Relaxed structures from a DFT study of S on O's site in MgO (Fm-3m); neutral

They can include metastable forms, forms that only their symmetry keeps from distorting, and reference structures, such as a clean host or a free molecule. Many lattices were held, and may come from another functional.

A supercell with the defect (32 Mg, 31 O and 1 S atoms), relaxed in r2SCAN:
64
Lattice="0 8.3859 0 -8.3859 0 0 0 0 8.3859" pbc="T T T"
Mg -4.194 0.001 0
Mg -0.001 0.001 0
Mg -4.194 4.194 0
Mg -0.001 4.194 0
S -6.291 2.097 2.097
Mg -4.033 2.098 2.096
O -2.098 2.098 2.097
Mg -0.162 2.098 2.096
O -4.158 4.231 2.096
Mg -2.098 4.231 2.097
O -0.037 4.23 2.096
Mg -6.29 4.355 2.097
O -6.291 6.29 2.097
Mg -4.157 6.291 2.096
O -2.098 6.291 2.096
Mg -0.038 6.291 2.096
Mg -6.291 8.226 2.096
Mg -2.098 8.35 2.097
O -4.158 8.351 2.096
O -0.037 8.351 2.096
Mg -4.194 0.001 4.193
Mg -0.001 0.001 4.193
O -4.157 2.098 4.229
Mg -2.098 2.098 4.23
O -0.037 2.098 4.229
O -6.291 4.231 4.229
Mg -4.194 4.194 4.193
O -2.098 4.197 4.196
Mg -0.001 4.194 4.193
Mg -6.291 6.291 4.23
O -4.191 6.291 4.196
Mg -2.098 6.291 4.201
O -0.004 6.291 4.196
O -6.291 8.351 4.229
O -2.098 8.384 4.196
Mg -6.291 2.098 4.354
O -6.291 2.098 6.29
Mg -4.157 2.098 6.289
O -2.098 2.098 6.289
Mg -0.038 2.098 6.289
Mg -6.291 4.231 6.29
O -4.191 4.197 6.289
Mg -2.098 4.203 6.29
O -0.004 4.197 6.289
O -6.291 6.291 6.289
Mg -4.186 6.291 6.289
O -2.098 6.291 6.289
Mg -0.01 6.291 6.289
Mg -6.291 8.35 6.29
O -4.191 8.384 6.289
Mg -2.098 8.379 6.289
O -0.004 8.384 6.289
Mg -6.291 2.097 8.225
O -4.157 2.098 8.349
Mg -2.098 2.098 8.349
O -0.037 2.098 8.349
O -6.291 4.231 8.349
Mg -6.291 6.291 8.349
O -6.291 8.351 8.349
O -2.098 4.197 8.383
O -4.191 6.291 8.383
Mg -2.098 6.29 8.377
O -0.004 6.291 8.383
O -2.098 8.384 8.383

A supercell with the defect (108 Mg, 107 O and 1 S atoms), relaxed in r2SCAN:
216
Lattice="0 12.5789 0 -12.5789 0 0 0 0 12.5789" pbc="T T T"
Mg -8.386 0 -0.001
Mg -0.001 -0.001 -0.001
Mg -8.385 4.194 -0.001
Mg -0.001 4.194 -0.001
S -10.483 2.097 2.096
Mg -8.208 2.097 2.096
O -6.242 2.097 2.096
Mg -4.193 2.097 2.097
O -2.144 2.097 2.097
Mg -0.178 2.097 2.096
O -8.342 4.238 2.097
Mg -6.267 4.221 2.097
O -4.193 4.203 2.097
Mg -2.119 4.22 2.097
O -0.045 4.238 2.097
Mg -10.483 4.371 2.097
O -10.483 6.337 2.097
Mg -8.359 6.312 2.097
O -6.275 6.305 2.097
Mg -4.193 6.301 2.097
O -2.112 6.304 2.097
Mg -0.028 6.312 2.097
Mg -10.483 8.386 2.096
O -8.377 8.386 2.096
Mg -6.278 8.386 2.096
O -4.193 8.386 2.096
Mg -2.108 8.386 2.096
O -0.01 8.386 2.096
O -10.483 10.435 2.096
Mg -8.359 10.46 2.096
O -6.275 10.468 2.096
Mg -4.193 10.472 2.096
O -2.112 10.468 2.096
Mg -0.027 10.46 2.096
Mg -10.483 12.401 2.096
O -8.342 12.534 2.096
O -0.045 12.534 2.096
Mg -6.268 12.552 2.096
O -4.193 12.57 2.096
Mg -2.119 12.552 2.096
Mg -8.386 0 4.194
Mg -0.001 0 4.194
O -8.342 2.097 4.238
Mg -6.268 2.097 4.22
O -4.193 2.097 4.203
Mg -2.119 2.097 4.22
O -0.045 2.097 4.238
O -10.483 4.238 4.238
Mg -8.385 4.194 4.194
O -6.28 4.198 4.198
Mg -4.193 4.2 4.199
O -2.106 4.198 4.198
Mg -0.001 4.194 4.194
Mg -10.483 6.312 4.22
O -8.382 6.3 4.198
Mg -6.286 6.294 4.199
O -4.193 6.294 4.197
Mg -2.101 6.294 4.199
O -0.005 6.3 4.198
O -10.483 8.386 4.203
Mg -8.38 8.386 4.199
O -6.286 8.386 4.197
Mg -4.193 8.386 4.197
O -2.101 8.386 4.197
Mg -0.007 8.386 4.199
Mg -10.483 10.46 4.22
O -8.382 10.473 4.197
Mg -6.286 10.479 4.199
O -4.193 10.479 4.197
Mg -2.101 10.479 4.198
O -0.005 10.473 4.197
O -10.483 12.535 4.238
O -6.28 12.575 4.197
Mg -4.193 12.573 4.199
O -2.107 12.575 4.197
Mg -10.483 2.097 4.371
O -10.483 2.097 6.337
Mg -8.359 2.097 6.312
O -6.275 2.097 6.304
Mg -4.193 2.097 6.301
O -2.112 2.097 6.304
Mg -0.027 2.097 6.312
Mg -10.483 4.22 6.312
O -8.382 4.198 6.299
Mg -6.286 4.199 6.293
O -4.193 4.197 6.294
Mg -2.101 4.199 6.294
O -0.005 4.198 6.299
O -10.483 6.305 6.305
Mg -8.38 6.294 6.293
O -6.287 6.293 6.292
Mg -4.193 6.293 6.292
O -2.1 6.293 6.292
Mg -0.006 6.294 6.294
Mg -10.483 8.386 6.301
O -8.382 8.386 6.293
Mg -6.287 8.386 6.292
O -4.193 8.386 6.292
Mg -2.1 8.386 6.292
O -0.004 8.386 6.293
O -10.483 10.468 6.304
Mg -8.381 10.479 6.293
O -6.287 10.48 6.292
Mg -4.193 10.48 6.292
O -2.1 10.48 6.292
Mg -0.006 10.479 6.293
Mg -10.483 12.552 6.312
O -8.382 12.575 6.299
Mg -6.286 12.574 6.293
O -4.193 12.576 6.293
Mg -2.101 12.574 6.293
O -0.005 12.575 6.299
Mg -10.483 2.097 8.386
O -8.376 2.097 8.386
Mg -6.278 2.097 8.386
O -4.193 2.097 8.386
Mg -2.108 2.097 8.386
O -0.01 2.097 8.386
O -10.483 4.203 8.386
Mg -8.38 4.2 8.386
O -6.286 4.197 8.386
Mg -4.193 4.198 8.386
O -2.101 4.197 8.386
Mg -0.007 4.199 8.386
Mg -10.483 6.301 8.386
O -8.382 6.294 8.386
Mg -6.287 6.293 8.386
O -4.193 6.292 8.386
Mg -2.1 6.292 8.386
O -0.004 6.294 8.386
O -10.483 8.386 8.386
Mg -8.382 8.386 8.386
O -6.287 8.386 8.386
Mg -4.193 8.386 8.386
O -2.1 8.386 8.386
Mg -0.005 8.386 8.386
Mg -10.483 10.471 8.386
O -8.382 10.479 8.386
Mg -6.287 10.48 8.386
O -4.193 10.48 8.386
Mg -2.1 10.48 8.386
O -0.004 10.479 8.386
O -10.483 12.57 8.386
Mg -8.38 12.573 8.386
O -6.286 12.575 8.386
Mg -4.193 12.575 8.386
O -2.101 12.575 8.386
Mg -0.007 12.573 8.386
O -10.483 2.097 10.435
Mg -8.359 2.097 10.46
O -6.275 2.097 10.468
Mg -4.193 2.097 10.471
O -2.112 2.097 10.467
Mg -0.027 2.097 10.46
Mg -10.483 4.221 10.46
O -8.382 4.198 10.473
Mg -6.286 4.199 10.479
O -4.193 4.197 10.479
Mg -2.101 4.199 10.479
O -0.005 4.198 10.473
O -10.483 6.305 10.468
Mg -8.38 6.294 10.479
O -6.287 6.292 10.48
Mg -4.193 6.292 10.48
O -2.1 6.292 10.48
Mg -0.006 6.293 10.479
Mg -10.483 8.386 10.471
O -8.382 8.386 10.478
Mg -6.287 8.386 10.48
O -4.193 8.386 10.48
Mg -2.1 8.386 10.48
O -0.004 8.386 10.478
O -10.483 10.468 10.467
Mg -8.381 10.479 10.478
O -6.287 10.48 10.48
Mg -4.193 10.48 10.48
O -2.1 10.48 10.479
Mg -0.006 10.479 10.478
Mg -10.483 12.552 10.46
O -8.382 12.575 10.473
Mg -6.286 12.573 10.478
O -4.193 12.575 10.478
Mg -2.101 12.573 10.478
O -0.005 12.574 10.472
Mg -10.483 2.097 12.401
O -8.342 2.097 12.534
O -0.045 2.097 12.534
O -10.483 4.238 12.534
O -10.483 12.535 12.534
Mg -6.267 2.097 12.552
O -4.193 2.097 12.569
Mg -2.119 2.097 12.552
O -6.28 4.198 12.575
Mg -4.193 4.199 12.573
O -2.107 4.198 12.574
Mg -10.483 6.312 12.552
O -8.382 6.3 12.574
Mg -6.286 6.294 12.573
O -4.193 6.294 12.575
Mg -2.101 6.293 12.573
O -0.005 6.299 12.574
O -10.483 8.386 12.569
Mg -8.38 8.386 12.573
O -6.286 8.386 12.575
Mg -4.193 8.386 12.575
O -2.101 8.386 12.575
Mg -0.007 8.386 12.573
Mg -10.483 10.46 12.551
O -8.382 10.473 12.574
Mg -6.286 10.479 12.573
O -4.193 10.479 12.575
Mg -2.101 10.479 12.573
O -0.005 10.473 12.574
O -6.28 12.575 12.574
Mg -4.193 12.573 12.572
O -2.107 12.574 12.574

A supercell with the defect (32 Mg, 31 O and 1 S atoms), relaxed in HSE06 with r2SCAN's correction to the forces for the k-mesh:
64
Lattice="0 8.3936 0 -8.3936 0 0 0 0 8.3936" pbc="T T T"
Mg -4.198 0.002 0.001
Mg -0.001 0.002 0.001
Mg -4.198 4.197 0.001
Mg -0.001 4.197 0.001
S -6.296 2.099 2.099
Mg -4.036 2.1 2.098
O -2.099 2.099 2.098
Mg -0.163 2.1 2.098
O -4.161 4.235 2.098
Mg -2.1 4.237 2.098
O -0.038 4.235 2.098
Mg -6.296 4.359 2.098
O -6.296 6.296 2.098
Mg -4.159 6.296 2.098
O -2.1 6.296 2.098
Mg -0.04 6.296 2.098
Mg -6.296 8.233 2.098
O -4.161 8.358 2.098
Mg -2.1 8.356 2.098
O -0.038 8.358 2.098
Mg -4.199 0.002 4.196
Mg -0.001 0.002 4.196
O -4.161 2.1 4.234
Mg -2.1 2.099 4.235
O -0.038 2.1 4.234
O -6.296 4.235 4.234
Mg -4.198 4.197 4.196
O -2.1 4.201 4.2
Mg -0.001 4.197 4.196
Mg -6.296 6.296 4.235
O -4.195 6.296 4.2
Mg -2.1 6.296 4.206
O -0.004 6.296 4.2
O -6.296 8.358 4.234
O -2.1 8.392 4.2
Mg -6.296 2.099 4.359
O -6.296 2.099 6.295
Mg -4.159 2.1 6.295
O -2.1 2.1 6.295
Mg -0.04 2.1 6.295
Mg -6.296 4.237 6.295
O -4.195 4.201 6.295
Mg -2.1 4.207 6.295
O -0.004 4.201 6.295
O -6.296 6.296 6.295
Mg -4.189 6.296 6.295
O -2.1 6.296 6.295
Mg -0.01 6.296 6.295
Mg -6.296 8.356 6.295
O -4.195 8.392 6.295
Mg -2.1 8.386 6.295
O -0.004 8.392 6.295
Mg -6.296 2.099 8.232
O -4.161 2.1 8.357
Mg -2.1 2.099 8.355
O -0.038 2.1 8.357
O -6.296 4.235 8.357
O -2.1 4.201 8.39
Mg -6.296 6.296 8.355
O -4.195 6.296 8.391
Mg -2.1 6.296 8.385
O -0.004 6.296 8.39
O -6.296 8.358 8.357
O -2.1 8.392 8.391

A supercell with the defect (32 Mg, 31 O and 1 S atoms), relaxed in PBEsol with r2SCAN's correction to the forces for the k-mesh:
64
Lattice="0 8.4158 0 -8.4158 0 0 0 0 8.4158" pbc="T T T"
Mg -4.21 0.002 0.001
Mg 0 0.002 0.001
Mg -4.21 4.208 0.001
Mg 0 4.208 0.001
S -6.313 2.105 2.104
Mg -4.048 2.105 2.104
O -2.105 2.105 2.104
Mg -0.162 2.105 2.104
O -4.173 4.245 2.104
Mg -2.105 4.247 2.104
O -0.037 4.245 2.104
Mg -6.313 4.37 2.104
O -6.313 6.313 2.104
Mg -4.171 6.313 2.104
O -2.105 6.313 2.104
Mg -0.039 6.313 2.104
Mg -6.313 8.256 2.104
O -4.173 8.381 2.104
Mg -2.105 8.379 2.104
O -0.037 8.381 2.104
Mg -4.21 0.002 4.207
Mg 0 0.002 4.207
O -4.173 2.105 4.243
Mg -2.105 2.105 4.246
O -0.037 2.105 4.243
O -6.313 4.245 4.243
Mg -4.21 4.208 4.207
O -2.105 4.212 4.21
Mg 0 4.208 4.207
Mg -6.313 6.313 4.246
O -4.206 6.313 4.21
Mg -2.105 6.313 4.216
O -0.004 6.313 4.21
O -6.313 8.382 4.243
O -2.105 8.414 4.21
Mg -6.313 2.105 4.369
O -6.313 2.105 6.312
Mg -4.171 2.105 6.312
O -2.105 2.105 6.312
Mg -0.039 2.105 6.312
Mg -6.313 4.247 6.312
O -4.206 4.212 6.312
Mg -2.105 4.218 6.312
O -0.004 4.212 6.312
O -6.313 6.313 6.312
Mg -4.201 6.313 6.312
O -2.105 6.313 6.312
Mg -0.01 6.313 6.312
Mg -6.313 8.379 6.312
O -4.206 8.414 6.312
Mg -2.105 8.408 6.312
O -0.004 8.414 6.312
Mg -6.313 2.105 8.255
O -4.173 2.105 8.38
Mg -2.105 2.105 8.378
O -0.037 2.105 8.38
O -6.313 4.245 8.38
O -2.105 4.212 8.413
Mg -6.313 6.313 8.378
O -4.206 6.313 8.413
Mg -2.105 6.313 8.407
O -0.004 6.313 8.413
O -6.313 8.381 8.38
O -2.105 8.414 8.413
